Relaxed structures: TaPbS2

The amount of O in TaPbS2 was varied, by putting it in place of one S atom in cells of 32 and 8 atoms. In each cell the atoms and the lattice relaxed.

TaPbS2 (P63/mmc), relaxed in WC (SIESTA):
{"group": "P6_3/mmc", "cell": {"a": 3.329, "c": 17.829}, "sites": [["Pb", "2a", 0, 0, 0], ["S", "4e", 0, 0, 0.1633], ["Ta", "2c", "1/3", "2/3", 0.25]]}

O substituting for S in TaPbS2 (P63/mmc), 6.25% O, relaxed in r2SCAN (VASP):
{"group": "P3m1", "cell": {"a": 6.683, "c": 17.904}, "sites": [["O", "1a", 0, 0, 0.1883], ["Pb", "1a", 0, 0, 0.5079], ["Pb", "1a", 0, 0, 0.9941], ["Pb", "3d", 0.0009, 0.5004, 0.4994], ["Pb", "3d", 0.001, 0.5005, 0.9978], ["S", "1a", 0, 0, 0.3421], ["S", "1a", 0, 0, 0.6652], ["S", "1a", 0, 0, 0.8374], ["S", "3d", 0.0006, 0.5003, 0.8362], ["S", "3d", 0.0025, 0.5012, 0.1624], ["S", "3d", 0.0056, 0.5028, 0.3321], ["S", "3d", 0.5002, 0.0004, 0.663], ["Ta", "1b", "1/3", "2/3", 0.7495], ["Ta", "1c", "2/3", "1/3", 0.2479], ["Ta", "3d", 0.1553, 0.3107, 0.2479], ["Ta", "3d", 0.3351, 0.1675, 0.7503]]}

O substituting for S in TaPbS2 (P63/mmc), 6.25% O, relaxed in LDA (VASP):
{"group": "P3m1", "cell": {"a": 6.567, "c": 17.606}, "sites": [["O", "1a", 0, 0, 0.1876], ["Pb", "1a", 0, 0, 0.5053], ["Pb", "1a", 0, 0, 0.9974], ["Pb", "3d", 0.0009, 0.5004, 0.4986], ["Pb", "3d", 0.0012, 0.5006, 0.9986], ["S", "1a", 0, 0, 0.3422], ["S", "1a", 0, 0, 0.6637], ["S", "1a", 0, 0, 0.8392], ["S", "3d", 0.0006, 0.5003, 0.8375], ["S", "3d", 0.0018, 0.5009, 0.1609], ["S", "3d", 0.0053, 0.5026, 0.3335], ["S", "3d", 0.5003, 0.0007, 0.6619], ["Ta", "1b", "1/3", "2/3", 0.7496], ["Ta", "1c", "2/3", "1/3", 0.2478], ["Ta", "3d", 0.1576, 0.3152, 0.2476], ["Ta", "3d", 0.3342, 0.1671, 0.7505]]}

O substituting for S in TaPbS2 (P63/mmc), 6.25% O, relaxed in WC (SIESTA):
{"group": "P3m1", "cell": {"a": 6.624, "c": 17.798}, "sites": [["O", "1a", 0, 0, 0.1874], ["Pb", "1a", 0, 0, 0.5057], ["Pb", "1a", 0, 0, 0.999], ["Pb", "3d", 0.0007, 0.5003, 0.4981], ["Pb", "3d", 0.0008, 0.5004, 0.9987], ["S", "1a", 0, 0, 0.3415], ["S", "1a", 0, 0, 0.6645], ["S", "1a", 0, 0, 0.8388], ["S", "3d", 0.0007, 0.5004, 0.8369], ["S", "3d", 0.0019, 0.501, 0.1614], ["S", "3d", 0.0054, 0.5027, 0.3328], ["S", "3d", 0.5004, 0.0007, 0.6625], ["Ta", "1b", "1/3", "2/3", 0.7495], ["Ta", "1c", "2/3", "1/3", 0.2478], ["Ta", "3d", 0.157, 0.314, 0.2475], ["Ta", "3d", 0.3343, 0.1672, 0.7505]]}

O substituting for S in TaPbS2 (P63/mmc), 25% O, relaxed in r2SCAN (VASP):
8
Lattice="3.2795 0 0 -1.6397 2.8401 0 0 0 17.174" pbc="T T T"
Pb 0 0 0.315
O 0 0 2.822
Ta 0 1.893 3.967
S 0 0 5.528
Pb 0 0 8.536
S 0 0 11.411
Ta 1.64 0.947 12.98
S 0 0 14.552

O substituting for S in TaPbS2 (P63/mmc), 25% O, relaxed in LDA (VASP):
8
Lattice="3.2283 0 0 -1.6141 2.7957 0 0 0 16.9125" pbc="T T T"
Pb 0 0 0.306
O 0 0 2.781
Ta 0 1.864 3.901
S 0 0 5.464
Pb 0 0 8.389
S 0 0 11.217
Ta 1.614 0.932 12.784
S 0 0 14.352

O substituting for S in TaPbS2 (P63/mmc), 25% O, relaxed in PBE (GPAW):
8
Lattice="3.2948 0 0 -1.6474 2.8534 0 0 0 17.3093" pbc="T T T"
Pb 0 0 0.304
O 0 0 2.852
Ta 0 1.902 3.996
S 0 0 5.569
Pb 0 0 8.604
S 0 0 11.508
Ta 1.647 0.951 13.085
S 0 0 14.664

O substituting for S in TaPbS2 (P63/mmc), 25% O, relaxed in WC (SIESTA):
8
Lattice="3.2566 0 0 -1.6283 2.8203 0 0 0 17.1076" pbc="T T T"
Pb 0 0 0.297
O 0 0 2.826
Ta 0 1.88 3.951
S 0 0 5.52
Pb 0 0 8.483
S 0 0 11.36
Ta 1.628 0.94 12.932
S 0 0 14.507
